Relaxed structures: Cu2ZnGeSe4

In Cu2ZnGeSe4, a fraction x of the Ge atoms was replaced by Si. Every composition used one cell of 16 atoms with 2 of these sites, and the atoms and the lattice relaxed.

Cu2ZnGeSe4 (Fmm2), relaxed in PBEsol (VASP):
{"group": "Fmm2", "cell": {"a": 7.868, "b": 7.874, "c": 11.089}, "sites": [["Cu", "8b", 0.25, 0.25, 0.25], ["Ge", "4a", 0, 0, 0.5], ["Se", "8c", 0, 0.2465, 0.6307], ["Se", "8d", 0.2465, 0, 0.3693], ["Zn", "4a", 0, 0, 0]]}

Cu4Zn2SiGeSe8 (Amm2), relaxed in r2SCAN (VASP):
{"group": "Amm2", "cell": {"a": 7.856, "b": 7.849, "c": 11.135}, "sites": [["Cu", "8f", 0.2472, 0.2496, 0.7502], ["Ge", "2b", 0.5, 0, 0.9998], ["Se", "4c", 0.2367, 0, 0.6244], ["Se", "4c", 0.2553, 0, 0.1296], ["Se", "4d", 0, 0.2374, 0.3767], ["Se", "4e", 0.5, 0.2435, 0.8691], ["Si", "2a", 0, 0, 0.5004], ["Zn", "2a", 0, 0, 0.0017], ["Zn", "2b", 0.5, 0, 0.4977]]}

Cu2ZnSiSe4 (Fmm2), relaxed in PBEsol (VASP):
{"group": "Fmm2", "cell": {"a": 7.784, "b": 7.789, "c": 10.985}, "sites": [["Cu", "8b", 0.25, 0.25, 0.25], ["Se", "8c", 0, 0.2381, 0.6268], ["Se", "8d", 0.238, 0, 0.3732], ["Si", "4a", 0, 0, 0.5], ["Zn", "4a", 0, 0, 0]]}
